Relaxed structures: Sr3Zn

In Sr3Zn, a fraction x of the Sr atoms was replaced by Ba. Every composition used one cell of 8 atoms with 6 of these sites, and the atoms and the lattice relaxed.

Sr3Zn (P4/mmm), relaxed in BEEF-vdW (VASP):
{"group": "P4/mmm", "cell": {"a": 4.057, "c": 10.371}, "sites": [["Sr", "1a", 0, 0, 0], ["Sr", "2h", 0.5, 0.5, 0.3165], ["Zn", "1b", 0, 0, 0.5]]}

Sr3Zn (P4/mmm), relaxed in r2SCAN+SOC (our DFT code):
{"group": "P4/mmm", "cell": {"a": 4.009, "c": 10.429}, "sites": [["Sr", "1a", 0, 0, 0], ["Sr", "2h", 0.5, 0.5, 0.3219], ["Zn", "1b", 0, 0, 0.5]]}

Sr3Zn (P4/mmm), relaxed in HSE06 (our DFT code):
{"group": "P4/mmm", "cell": {"a": 4.064, "c": 10.424}, "sites": [["Sr", "1a", 0, 0, 0], ["Sr", "2h", 0.5, 0.5, 0.3185], ["Zn", "1b", 0, 0, 0.5]]}

Sr3Zn (P4/mmm), relaxed in WC (SIESTA):
{"group": "P4/mmm", "cell": {"a": 3.893, "c": 9.872}, "sites": [["Sr", "1a", 0, 0, 0], ["Sr", "2h", 0.5, 0.5, 0.3158], ["Zn", "1b", 0, 0, 0.5]]}

BaSr2Zn (I4/mmm), relaxed in PBEsol (our DFT code):
{"group": "I4/mmm", "cell": {"a": 5.66, "c": 20.557}, "sites": [["Ba", "4e", 0, 0, 0.1571], ["Sr", "4c", 0, 0.5, 0], ["Sr", "4e", 0, 0, 0.3382], ["Zn", "4d", 0, 0.5, 0.25]]}

BaSr2Zn (I4/mmm), relaxed in BEEF-vdW (VASP):
{"group": "I4/mmm", "cell": {"a": 5.833, "c": 21.055}, "sites": [["Ba", "4e", 0, 0, 0.156], ["Sr", "4c", 0, 0.5, 0], ["Sr", "4e", 0, 0, 0.3402], ["Zn", "4d", 0, 0.5, 0.25]]}

BaSr2Zn (I4/mmm), relaxed in r2SCAN+SOC (our DFT code):
{"group": "I4/mmm", "cell": {"a": 5.777, "c": 21.204}, "sites": [["Ba", "4e", 0, 0, 0.1585], ["Sr", "4c", 0, 0.5, 0], ["Sr", "4e", 0, 0, 0.3368], ["Zn", "4d", 0, 0.5, 0.25]]}

BaSr2Zn (I4/mmm), relaxed in HSE06 (our DFT code):
{"group": "I4/mmm", "cell": {"a": 5.847, "c": 21.221}, "sites": [["Ba", "4e", 0, 0, 0.1574], ["Sr", "4c", 0, 0.5, 0], ["Sr", "4e", 0, 0, 0.3396], ["Zn", "4d", 0, 0.5, 0.25]]}

Ba3Sr3Zn2 (Immm), relaxed in PBEsol (our DFT code):
{"group": "Immm", "cell": {"a": 5.667, "b": 5.676, "c": 20.842}, "sites": [["Ba", "2a", 0, 0, 0], ["Ba", "4j", 0, 0.5, 0.3419], ["Sr", "2c", 0, 0, 0.5], ["Sr", "4j", 0, 0.5, 0.1636], ["Zn", "4i", 0, 0, 0.2488]]}

Ba3Sr3Zn2 (Immm), relaxed in BEEF-vdW (VASP):
{"group": "Immm", "cell": {"a": 5.84, "b": 5.844, "c": 21.406}, "sites": [["Ba", "2a", 0, 0, 0], ["Ba", "4j", 0, 0.5, 0.3429], ["Sr", "2c", 0, 0, 0.5], ["Sr", "4j", 0, 0.5, 0.1618], ["Zn", "4i", 0, 0, 0.2492]]}

Ba3Sr3Zn2 (Immm), relaxed in r2SCAN+SOC (our DFT code):
{"group": "Immm", "cell": {"a": 5.778, "b": 5.794, "c": 21.65}, "sites": [["Ba", "2a", 0, 0, 0], ["Ba", "4j", 0, 0.5, 0.3403], ["Sr", "2c", 0, 0, 0.5], ["Sr", "4j", 0, 0.5, 0.1657], ["Zn", "4i", 0, 0, 0.2482]]}

Ba3Sr3Zn2 (Immm), relaxed in HSE06 (our DFT code):
{"group": "Immm", "cell": {"a": 5.858, "b": 5.864, "c": 21.73}, "sites": [["Ba", "2a", 0, 0, 0], ["Ba", "4j", 0, 0.5, 0.159], ["Sr", "2c", 0, 0, 0.5], ["Sr", "4j", 0, 0.5, 0.3372], ["Zn", "4i", 0, 0, 0.2482]]}

Ba3Sr3Zn2 (Immm), relaxed in WC (SIESTA):
{"group": "Immm", "cell": {"a": 5.534, "b": 5.565, "c": 20.188}, "sites": [["Ba", "2a", 0, 0, 0], ["Ba", "4j", 0, 0.5, 0.3433], ["Sr", "2c", 0, 0, 0.5], ["Sr", "4j", 0, 0.5, 0.1605], ["Zn", "4i", 0, 0, 0.2488]]}

Ba5SrZn2 (I4/mmm), relaxed in PBEsol (our DFT code):
{"group": "I4/mmm", "cell": {"a": 5.78, "c": 21.002}, "sites": [["Ba", "2a", 0, 0, 0], ["Ba", "8g", 0, 0.5, 0.1615], ["Sr", "2b", 0, 0, 0.5], ["Zn", "4e", 0, 0, 0.2484]]}

Ba5SrZn2 (I4/mmm), relaxed in BEEF-vdW (VASP):
{"group": "I4/mmm", "cell": {"a": 5.955, "c": 21.674}, "sites": [["Ba", "2a", 0, 0, 0], ["Ba", "8g", 0, 0.5, 0.1599], ["Sr", "2b", 0, 0, 0.5], ["Zn", "4e", 0, 0, 0.2482]]}

Ba5SrZn2 (I4/mmm), relaxed in r2SCAN+SOC (our DFT code):
{"group": "I4/mmm", "cell": {"a": 5.907, "c": 22.076}, "sites": [["Ba", "2a", 0, 0, 0], ["Ba", "8g", 0, 0.5, 0.1635], ["Sr", "2b", 0, 0, 0.5], ["Zn", "4e", 0, 0, 0.2473]]}

Ba5SrZn2 (I4/mmm), relaxed in HSE06 (our DFT code):
{"group": "I4/mmm", "cell": {"a": 5.981, "c": 22.07}, "sites": [["Ba", "2a", 0, 0, 0], ["Ba", "8g", 0, 0.5, 0.1619], ["Sr", "2b", 0, 0, 0.5], ["Zn", "4e", 0, 0, 0.2486]]}

Ba3Zn (P4/mmm), relaxed in r2SCAN (our DFT code):
{"group": "P4/mmm", "cell": {"a": 4.192, "c": 11.217}, "sites": [["Ba", "1a", 0, 0, 0], ["Ba", "2h", 0.5, 0.5, 0.3307], ["Zn", "1b", 0, 0, 0.5]]}

Ba3Zn (P4/mmm), relaxed in PBEsol (our DFT code):
{"group": "P4/mmm", "cell": {"a": 4.098, "c": 10.559}, "sites": [["Ba", "1a", 0, 0, 0], ["Ba", "2h", 0.5, 0.5, 0.3248], ["Zn", "1b", 0, 0, 0.5]]}

Ba3Zn (P4/mmm), relaxed in BEEF-vdW (VASP):
{"group": "P4/mmm", "cell": {"a": 4.222, "c": 10.904}, "sites": [["Ba", "1a", 0, 0, 0], ["Ba", "2h", 0.5, 0.5, 0.3223], ["Zn", "1b", 0, 0, 0.5]]}

Ba3Zn (P4/mmm), relaxed in r2SCAN+SOC (our DFT code):
{"group": "P4/mmm", "cell": {"a": 4.191, "c": 11.217}, "sites": [["Ba", "1a", 0, 0, 0], ["Ba", "2h", 0.5, 0.5, 0.3306], ["Zn", "1b", 0, 0, 0.5]]}

Ba3Zn (P4/mmm), relaxed in HSE06 (our DFT code):
{"group": "P4/mmm", "cell": {"a": 4.245, "c": 11.226}, "sites": [["Ba", "1a", 0, 0, 0], ["Ba", "2h", 0.5, 0.5, 0.3277], ["Zn", "1b", 0, 0, 0.5]]}

Ba3Zn (P4/mmm), relaxed in WC (SIESTA):
{"group": "P4/mmm", "cell": {"a": 3.987, "c": 10.074}, "sites": [["Ba", "1a", 0, 0, 0], ["Ba", "2h", 0.5, 0.5, 0.3179], ["Zn", "1b", 0, 0, 0.5]]}
